Relaxed structures: Ga3PAs2

Shear strain was applied to Ga3PAs2 between [010] and [100]. The strain is the decrease of the right angle between them, in hundredths of a radian. Indices refer to the conventional cell of the ordered crystal (Imm2). On the cubic axes of the simpler crystal in which P and As aren't told apart, [010] is of the type <110> and [100] is of the type <110>. Only the atoms relaxed in the strained cells.

Ga3PAs2 (Imm2), +1.12% shear strain between [010] and [100], relaxed in PBEsol (VASP):
{"group": "C2", "cell": {"a": 12.445, "b": 5.579, "c": 3.952, "beta": 107.87}, "sites": [["As", "4c", 0.166, 0.2496, 0.1657], ["Ga", "2a", 0, 0.9883, 0], ["Ga", "4c", 0.162, 0.5058, 0.6617], ["P", "2b", 0, 0.751, 0.5]]}

Ga3PAs2 (Imm2), +2.25% shear strain between [010] and [100], relaxed in PBEsol (VASP):
{"group": "C2", "cell": {"a": 12.403, "b": 5.579, "c": 3.952, "beta": 107.29}, "sites": [["As", "4c", 0.166, 0.2496, 0.1655], ["Ga", "2a", 0, 0.9883, 0], ["Ga", "4c", 0.162, 0.5058, 0.6615], ["P", "2b", 0, 0.751, 0.5]]}

Ga3PAs2 (Imm2), +3.38% shear strain between [010] and [100], relaxed in PBEsol (VASP):
{"group": "C2", "cell": {"a": 12.362, "b": 5.579, "c": 3.952, "beta": 106.7}, "sites": [["As", "4c", 0.166, 0.2495, 0.1654], ["Ga", "2a", 0, 0.9883, 0], ["Ga", "4c", 0.162, 0.5058, 0.6616], ["P", "2b", 0, 0.751, 0.5]]}
